Relaxed structures: W2AlN

Biaxial strain was applied to W2AlN in the (11-20) plane. Positive strain is tensile. Indices refer to the conventional cell of the ordered crystal (P63/mmc). The atoms and the rest of the lattice relaxed, so that the only stress is the imposed one.

W2AlN (P63/mmc), -1% biaxial strain in the (11-20) plane, relaxed in PBE:
{"group": "Cmcm", "cell": {"a": 2.869, "b": 4.863, "c": 14.741}, "sites": [["Al", "4c", 0, 0.3291, 0.25], ["N", "4a", 0, 0, 0], ["W", "8f", 0, 0.3408, 0.5977]]}

W2AlN (P63/mmc), -2% biaxial strain in the (11-20) plane, relaxed in PBE:
{"group": "Cmcm", "cell": {"a": 2.903, "b": 4.813, "c": 14.592}, "sites": [["Al", "4c", 0, 0.3235, 0.25], ["N", "4a", 0, 0, 0], ["W", "8f", 0, 0.3464, 0.5977]]}

W2AlN (P63/mmc), -3% biaxial strain in the (11-20) plane, relaxed in PBE:
{"group": "Cmcm", "cell": {"a": 2.938, "b": 4.764, "c": 14.443}, "sites": [["Al", "4c", 0, 0.3175, 0.25], ["N", "4a", 0, 0, 0], ["W", "8f", 0, 0.3493, 0.5977]]}

W2AlN (P63/mmc), -3% biaxial strain in the (11-20) plane, other dimensions held, relaxed in PBE:
{"group": "Cmcm", "cell": {"a": 2.836, "b": 4.764, "c": 14.443}, "sites": [["Al", "4c", 0, 0.3245, 0.25], ["N", "4a", 0, 0, 0], ["W", "8f", 0, 0.3437, 0.5987]]}
